Relaxed structures: YZr2Ni9

In YZr2Ni9, a fraction x of the Zr atoms was replaced by Ti. Every composition used one cell of 12 atoms with 2 of these sites, and the atoms and the lattice relaxed.

YZr2Ni9 (R-3m), relaxed in PBEsol (our DFT code):
{"group": "R-3m", "cell": {"a": 4.823, "c": 23.539}, "sites": [["Ni", "3b", 0, 0, 0.5], ["Ni", "6c", 0, 0, 0.3336], ["Ni", "18h", 0.0039, 0.5019, 0.915], ["Y", "3a", 0, 0, 0], ["Zr", "6c", 0, 0, 0.1392]]}

YZr2Ni9 (R-3m), relaxed in N12 (VASP):
{"group": "R-3m", "cell": {"a": 4.827, "c": 23.628}, "sites": [["Ni", "3b", 0, 0, 0.5], ["Ni", "6c", 0, 0, 0.3337], ["Ni", "18h", 0.0041, 0.5021, 0.9149], ["Y", "3a", 0, 0, 0], ["Zr", "6c", 0, 0, 0.1383]]}

YZr2Ni9 (R-3m), relaxed in HSE06 (our DFT code):
{"group": "R-3m", "cell": {"a": 4.836, "c": 23.797}, "sites": [["Ni", "3b", 0, 0, 0.5], ["Ni", "6c", 0, 0, 0.3338], ["Ni", "18h", 0.0046, 0.5023, 0.9143], ["Y", "3a", 0, 0, 0], ["Zr", "6c", 0, 0, 0.1384]]}

YZr2Ni9 (R-3m), relaxed in HISS (our DFT code):
{"group": "R-3m", "cell": {"a": 4.816, "c": 23.793}, "sites": [["Ni", "3b", 0, 0, 0.5], ["Ni", "6c", 0, 0, 0.3339], ["Ni", "18h", 0.0048, 0.5024, 0.9142], ["Y", "3a", 0, 0, 0], ["Zr", "6c", 0, 0, 0.138]]}

YZrTiNi9 (R3m), relaxed in PBEsol (our DFT code):
{"group": "R3m", "cell": {"a": 4.778, "c": 23.346}, "sites": [["Ni", "3a", 0, 0, 0.3336], ["Ni", "3a", 0, 0, 0.4999], ["Ni", "3a", 0, 0, 0.6663], ["Ni", "9b", 0.0038, 0.5019, 0.9138], ["Ni", "9b", 0.1691, 0.3382, 0.4188], ["Ti", "3a", 0, 0, 0.8617], ["Y", "3a", 0, 0, 0.9987], ["Zr", "3a", 0, 0, 0.1419]]}

YZrTiNi9 (R3m), relaxed in N12 (VASP):
{"group": "R3m", "cell": {"a": 4.78, "c": 23.42}, "sites": [["Ni", "3a", 0, 0, 0.334], ["Ni", "3a", 0, 0, 0.5003], ["Ni", "3a", 0, 0, 0.6664], ["Ni", "9b", 0.0048, 0.5024, 0.9146], ["Ni", "9b", 0.1687, 0.3375, 0.4198], ["Ti", "3a", 0, 0, 0.1369], ["Y", "3a", 0, 0, 0.0008], ["Zr", "3a", 0, 0, 0.8584]]}

YZrTiNi9 (R3m), relaxed in HSE06 (our DFT code):
{"group": "R3m", "cell": {"a": 4.788, "c": 23.587}, "sites": [["Ni", "3a", 0, 0, 0.3337], ["Ni", "3a", 0, 0, 0.4997], ["Ni", "3a", 0, 0, 0.666], ["Ni", "9b", 0.0044, 0.5022, 0.9129], ["Ni", "9b", 0.1694, 0.3388, 0.4194], ["Ti", "3a", 0, 0, 0.8631], ["Y", "3a", 0, 0, 0.999], ["Zr", "3a", 0, 0, 0.1416]]}

YZrTiNi9 (R3m), relaxed in HISS (our DFT code):
{"group": "R3m", "cell": {"a": 4.767, "c": 23.577}, "sites": [["Ni", "3a", 0, 0, 0.3337], ["Ni", "3a", 0, 0, 0.4996], ["Ni", "3a", 0, 0, 0.6659], ["Ni", "9b", 0.0044, 0.5022, 0.9126], ["Ni", "9b", 0.1695, 0.3391, 0.4195], ["Ti", "3a", 0, 0, 0.8639], ["Y", "3a", 0, 0, 0.9992], ["Zr", "3a", 0, 0, 0.1416]]}

YTi2Ni9 (R-3m), relaxed in PBEsol (our DFT code):
{"group": "R-3m", "cell": {"a": 4.737, "c": 23.081}, "sites": [["Ni", "3b", 0, 0, 0.5], ["Ni", "6c", 0, 0, 0.3338], ["Ni", "18h", 0.0055, 0.5027, 0.913], ["Ti", "6c", 0, 0, 0.1421], ["Y", "3a", 0, 0, 0]]}

YTi2Ni9 (R-3m), relaxed in N12 (VASP):
{"group": "R-3m", "cell": {"a": 4.741, "c": 23.109}, "sites": [["Ni", "3b", 0, 0, 0.5], ["Ni", "6c", 0, 0, 0.3339], ["Ni", "18h", 0.0058, 0.5029, 0.9127], ["Ti", "6c", 0, 0, 0.1415], ["Y", "3a", 0, 0, 0]]}

YTi2Ni9 (R-3m), relaxed in HSE06 (our DFT code):
{"group": "R-3m", "cell": {"a": 4.751, "c": 23.239}, "sites": [["Ni", "3b", 0, 0, 0.5], ["Ni", "6c", 0, 0, 0.334], ["Ni", "18h", 0.0062, 0.5031, 0.912], ["Ti", "6c", 0, 0, 0.1419], ["Y", "3a", 0, 0, 0]]}

YTi2Ni9 (R-3m), relaxed in HISS (our DFT code):
{"group": "R-3m", "cell": {"a": 4.731, "c": 23.189}, "sites": [["Ni", "3b", 0, 0, 0.5], ["Ni", "6c", 0, 0, 0.334], ["Ni", "18h", 0.0065, 0.5032, 0.9118], ["Ti", "6c", 0, 0, 0.1417], ["Y", "3a", 0, 0, 0]]}
